Relaxed structures: Al2SeS

In Al2SeS, one S atom in 18 was replaced by Cl, As or I. All runs used one cell of 72 atoms, in which the atoms and the lattice relaxed.

Cl substituting for S in Al2SeS (P-6m2), 1 in 18, spin-polarized, relaxed in PBE+D3(BJ):
{"group": "P3m1", "cell": {"a": 10.917, "c": 16.034}, "sites": [["Al", "1a", 0, 0, 0.0795], ["Al", "1a", 0, 0, 0.9197], ["Al", "1b", "1/3", "2/3", 0.079], ["Al", "1b", "1/3", "2/3", 0.9192], ["Al", "1c", "2/3", "1/3", 0.0794], ["Al", "1c", "2/3", "1/3", 0.9197], ["Al", "3d", 0.0884, 0.5442, 0.4249], ["Al", "3d", 0.1085, 0.5542, 0.5834], ["Al", "3d", 0.1112, 0.2223, 0.4203], ["Al", "3d", 0.1113, 0.2226, 0.5801], ["Al", "3d", 0.4449, 0.2225, 0.579], ["Al", "3d", 0.4455, 0.2228, 0.4191], ["Al", "6e", 0.0001, 0.3334, 0.9197], ["Al", "6e", 0.0002, 0.3333, 0.0795], ["Cl", "1b", "1/3", "2/3", 0.363], ["S", "1a", 0, 0, 0.3563], ["S", "1a", 0, 0, 0.643], ["S", "1b", "1/3", "2/3", 0.6432], ["S", "1c", "2/3", "1/3", 0.3542], ["S", "1c", "2/3", "1/3", 0.6429], ["S", "6e", 0.0003, 0.333, 0.3539], ["S", "6e", 0.3327, 0.0008, 0.6447], ["Se", "3d", 0.111, 0.5555, 0.8437], ["Se", "3d", 0.1111, 0.2221, 0.1556], ["Se", "3d", 0.1111, 0.2222, 0.8439], ["Se", "3d", 0.1116, 0.5558, 0.1554], ["Se", "3d", 0.4444, 0.2222, 0.8441], ["Se", "3d", 0.4444, 0.2222, 0.1552]]}

As substituting for S in Al2SeS (P-6m2), 1 in 18, spin-polarized, relaxed in PBE+D3(BJ):
{"group": "P3m1", "cell": {"a": 10.963, "c": 15.94}, "sites": [["Al", "1a", 0, 0, 0.0811], ["Al", "1a", 0, 0, 0.9204], ["Al", "1b", "1/3", "2/3", 0.0809], ["Al", "1b", "1/3", "2/3", 0.92], ["Al", "1c", "2/3", "1/3", 0.0806], ["Al", "1c", "2/3", "1/3", 0.9199], ["Al", "3d", 0.1053, 0.5527, 0.4161], ["Al", "3d", 0.1074, 0.5537, 0.5786], ["Al", "3d", 0.1111, 0.2222, 0.5801], ["Al", "3d", 0.1114, 0.2228, 0.4189], ["Al", "3d", 0.4445, 0.2223, 0.4206], ["Al", "3d", 0.445, 0.2225, 0.5813], ["Al", "6e", 0.0001, 0.3335, 0.9202], ["Al", "6e", 0.3334, 0.0001, 0.0812], ["As", "1b", "1/3", "2/3", 0.3489], ["S", "1a", 0, 0, 0.3563], ["S", "1a", 0, 0, 0.644], ["S", "1b", "1/3", "2/3", 0.6384], ["S", "1c", "2/3", "1/3", 0.357], ["S", "1c", "2/3", "1/3", 0.646], ["S", "6e", 0.0006, 0.3335, 0.6446], ["S", "6e", 0.3333, 0.0042, 0.3555], ["Se", "3d", 0.1111, 0.2223, 0.8448], ["Se", "3d", 0.1112, 0.2223, 0.1566], ["Se", "3d", 0.1112, 0.5556, 0.8444], ["Se", "3d", 0.1117, 0.5558, 0.1568], ["Se", "3d", 0.4441, 0.2221, 0.8446], ["Se", "3d", 0.4447, 0.2224, 0.1565]]}

I substituting for S in Al2SeS (P-6m2), 1 in 18, spin-polarized, relaxed in PBE+D3(BJ):
{"group": "P3m1", "cell": {"a": 10.948, "c": 16.097}, "sites": [["Al", "1a", 0, 0, 0.0793], ["Al", "1a", 0, 0, 0.9198], ["Al", "1b", "1/3", "2/3", 0.0768], ["Al", "1b", "1/3", "2/3", 0.918], ["Al", "1c", "2/3", "1/3", 0.0786], ["Al", "1c", "2/3", "1/3", 0.9194], ["Al", "3d", 0.078, 0.539, 0.4274], ["Al", "3d", 0.1062, 0.5531, 0.5847], ["Al", "3d", 0.1112, 0.2224, 0.4219], ["Al", "3d", 0.1115, 0.223, 0.5812], ["Al", "3d", 0.4454, 0.2227, 0.5808], ["Al", "3d", 0.446, 0.223, 0.4214], ["Al", "6e", 0.3324, 0.0007, 0.078], ["Al", "6e", 0.3328, 0.0001, 0.9189], ["I", "1b", "1/3", "2/3", 0.3442], ["S", "1a", 0, 0, 0.3588], ["S", "1a", 0, 0, 0.6432], ["S", "1b", "1/3", "2/3", 0.6412], ["S", "1c", "2/3", "1/3", 0.3564], ["S", "1c", "2/3", "1/3", 0.6445], ["S", "6e", 0.3324, 0.001, 0.6459], ["S", "6e", 0.3328, 0.0031, 0.3559], ["Se", "3d", 0.1106, 0.5553, 0.1519], ["Se", "3d", 0.1106, 0.5553, 0.8438], ["Se", "3d", 0.1108, 0.2216, 0.8437], ["Se", "3d", 0.1113, 0.2225, 0.1546], ["Se", "3d", 0.4444, 0.2222, 0.154], ["Se", "3d", 0.4448, 0.2224, 0.8439]]}
